Computed properties of Mg3PtPd8 (R-3m)

Mg3PtPd8 was derived from Ca3PtPd8 (R-3m) by replacing Ca by Mg.

The DFT code relaxed the cell in r2SCAN, with the DFT code's soft PAW datasets, plane waves to 500 eV, Gaussian smearing of 0.1 eV. A copy was also relaxed with the hybrid HSE06, PBEsol and the machine-learned potential PET-OMAD-S.

Computing times, on virtual CPUs of a shared AMD EPYC server
Method | k-points | One run
r2SCAN | 7×7×7 | 86 s on 1 CPU
PBEsol | 7×7×7 | 64 s on 1 CPU
HSE06 | 7×7×7 | 45 s on 16 CPUs
PET-OMAD-S | n/a | under 1 s on 1 CPU
PBEsol+DMFT (w2dynamics) | 8×8×8 | not given
One run is the wall time to compute the 12-atom cell from scratch, at fixed geometry with those k-points, plus any analysis of its bands, orbitals and charges, which differs between methods. DMFT's k-points and times are for primitive cells, which can have fewer atoms, and one run covers its bands and all the iterations of its loop.

A machine-learned potential finds that this structure, once disturbed, distorts and gains at least 132 meV per atom. HSE06 tends to make a metal's bands too wide and its moments too large, so a GGA is often nearer to measurement. The density of states is a broadened average over interpolated bands, and can be 20% or more from the value at the Fermi level itself.

Trigonal, R-3m (No. 166, hexagonal axes), with a = 5.164 Å, c = 26.425 Å
Mg 3a (0, 0, 0), 6c (0, 0, 0.1419)
Pd 6c (0, 0, 0.3332), 18h (0.5018, 0.0036, 0.0862)
Pt 3b (0, 0, 1/2)

Property | r2SCAN | HSE06 | PBEsol | PET-OMAD-S
Formation energy (eV/atom) | −0.305 | −0.387 | −0.288 | −0.297
Volume per atom (Å³) | 16.95 | 17.01 | 16.68 | 16.68
Bulk modulus (GPa) | 140 | n/a | 146 | 144
Density of states within 0.4 eV of E_F (states/eV per atom) | 0.60 | 0.49 | 0.64 | n/a
Shear modulus (GPa) | 31 | n/a | 39 | 40
Debye temperature from elasticity (K) | 242 | n/a | 270 | 274
Highest phonon at Γ (cm⁻¹) | n/a | n/a | 323 | 323

It has no band gap in r2SCAN, and the states at the Fermi level are mainly Pd d. It has none in HSE06 either. Dynamical mean-field theory (PBEsol+DMFT in w2dynamics; U = 5.1 eV and J = 0.7 eV on Pd d) describes the paramagnet at 600 K. Such results depend on U and J. The paramagnet is a Fermi liquid. It has a mass enhancement of 1.1 and no large unscreened d moment.

At 0 K, PBEsol finds a vibration that is very soft or unstable.